Relaxed structures: Li6O2ClBr

A uniaxial stress strained Li6O2ClBr along [001]. Positive strain is tensile. The atoms and the rest of the lattice relaxed, so that the only stress is the imposed one.

Li6O2ClBr (P4/mmm), +1.2% uniaxial strain along [001], relaxed in PBE (VASP):
{"group": "P4/mmm", "cell": {"a": 3.923, "c": 7.97}, "sites": [["Br", "1c", 0.5, 0.5, 0], ["Cl", "1d", 0.5, 0.5, 0.5], ["Li", "1a", 0, 0, 0], ["Li", "1b", 0, 0, 0.5], ["Li", "4i", 0, 0.5, 0.257], ["O", "2g", 0, 0, 0.2552]]}

Li6O2ClBr (P4/mmm), +2.4% uniaxial strain along [001], relaxed in PBE (VASP):
{"group": "P4/mmm", "cell": {"a": 3.911, "c": 8.065}, "sites": [["Br", "1c", 0.5, 0.5, 0], ["Cl", "1d", 0.5, 0.5, 0.5], ["Li", "1a", 0, 0, 0], ["Li", "1b", 0, 0, 0.5], ["Li", "4i", 0, 0.5, 0.2572], ["O", "2g", 0, 0, 0.2556]]}

Li6O2ClBr (P4/mmm), +3.6% uniaxial strain along [001], relaxed in PBE (VASP):
{"group": "P4/mmm", "cell": {"a": 3.9, "c": 8.159}, "sites": [["Br", "1c", 0.5, 0.5, 0], ["Cl", "1d", 0.5, 0.5, 0.5], ["Li", "1a", 0, 0, 0], ["Li", "1b", 0, 0, 0.5], ["Li", "4i", 0, 0.5, 0.2575], ["O", "2g", 0, 0, 0.2561]]}

Li6O2ClBr (P4/mmm), +3.6% uniaxial strain along [001], other dimensions held, relaxed in PBE (VASP):
{"group": "P4/mmm", "cell": {"a": 3.936, "c": 8.159}, "sites": [["Br", "1c", 0.5, 0.5, 0], ["Cl", "1d", 0.5, 0.5, 0.5], ["Li", "1a", 0, 0, 0], ["Li", "1b", 0, 0, 0.5], ["Li", "4i", 0, 0.5, 0.2575], ["O", "2g", 0, 0, 0.2561]]}
